Crystal record: Co3NiB4 (Cm)

Co3NiB4 was built from FeB (Cmcm) by replacing Fe by Co, then replacing 25% of the Co by Ni in an ordered pattern.

How was it computed?
r2SCAN: meta-GGA DFT (VASP), gave the structure
HSE06: hybrid DFT (VASP), at the r2SCAN geometry
PBEsol: plane-wave DFT (VASP), relaxed for itself

Computing times, on virtual CPUs of a shared Intel Xeon server
Method | k-points | One run
r2SCAN (VASP) | 10×9×9 | not given
r2SCAN (GPAW) | 10×9×9 | 4.9 min on 8 CPUs
PBEsol (VASP) | 10×9×9 | not given
HSE06 (VASP) | 8×8×8 | not given
RPA@r2SCAN (VASP) | n/a | not given
One run is the wall time to compute the 8-atom cell from scratch, at fixed geometry with those k-points, plus any analysis of its bands, orbitals and charges, which differs between methods. HSE06 (VASP) takes its exact exchange from every second k-point along each axis. The RPA's time for a cell covers about twenty starts of its program, on the primitive cell and several k-meshes, which count as one run.

The properties listed below are for a state with no moment on Co or Ni. HSE06 tends to make a metal's bands too wide and its moments too large, so a GGA is often nearer to measurement. The density of states is a broadened average over interpolated bands, and can be 20% or more from the value at the Fermi level itself.

Where are the atoms?
The crystal is monoclinic (Cm). Its primitive cell in POSCAR format:
Co3NiB4
1.0
-1.4371 -3.584 0
-2.8733 -0.0003 -2.9889
2.8733 0.0003 -2.9889
B Ni Co
4 1 3
Direct
0.139 0.3428 0.9072
0.1537 0.8342 0.4158
0.8568 0.6618 0.0904
0.8568 0.1596 0.5882
0.7075 0.1977 0.0523
0.7259 0.6955 0.5545
0.2801 0.8075 0.949
0.2801 0.301 0.4425

What is known of its stability?
At 0 K, the machine-learned potential MACE-MPA-0 finds no imaginary vibration in a supercell of 64 atoms. Its r2SCAN energy of mixing from CoB and NiB in the Cmcm structure is −4 meV/atom. The RPA's numerical error is about 5 meV per atom in a crystal with a clear gap and 15 in one without, or at times three times that, so it doesn't resolve smaller differences. Its formation energies count from magnetic elements whose own energies can be 0.1 to 0.2 eV per atom off. In RPA@r2SCAN (VASP), at the r2SCAN geometry, this crystal's formation energy from the elements is −0.214 eV/atom, and its energy of mixing from CoB and NiB in the Cmcm structure is −1.3 meV/atom.

What does the calculation predict?
Method | Formation energy (eV/atom) | Volume per atom (Å³) | Density of states within 0.4 eV of E_F (states/eV per atom)
r2SCAN | −0.284 | 7.69 | 0.40
HSE06 | n/a | n/a | 0.21
PBEsol | −0.425 | 7.64 | 0.44

It has no band gap in r2SCAN, and the states at the Fermi level are mainly Co d. It has none in HSE06 either.